Relaxed structures: Ba2BiNbO6

In Ba2BiNbO6, every Bi atom was replaced by Sc, As, Ru or Sb. Each began in the structure of Ba2BiNbO6, and the atoms and the lattice relaxed within its symmetry.

Ba2AsNbO6 (P4/mmm), unstable to distortion according to a learned potential, relaxed in PBEsol (VASP):
{"group": "P4/mmm", "cell": {"a": 4.081, "c": 8.294}, "sites": [["As", "1b", 0, 0, 0.5], ["Ba", "2h", 0.5, 0.5, 0.2646], ["Nb", "1a", 0, 0, 0], ["O", "2e", 0, 0.5, 0.5], ["O", "2f", 0, 0.5, 0], ["O", "2g", 0, 0, 0.2347]]}

Ba2RuNbO6 (P4/mmm), spin-polarized, relaxed in PBEsol (VASP):
{"group": "P4/mmm", "cell": {"a": 4.042, "c": 7.994}, "sites": [["Ba", "2h", 0.5, 0.5, 0.2664], ["Nb", "1a", 0, 0, 0], ["O", "2e", 0, 0.5, 0.5], ["O", "2f", 0, 0.5, 0], ["O", "2g", 0, 0, 0.2448], ["Ru", "1b", 0, 0, 0.5]]}
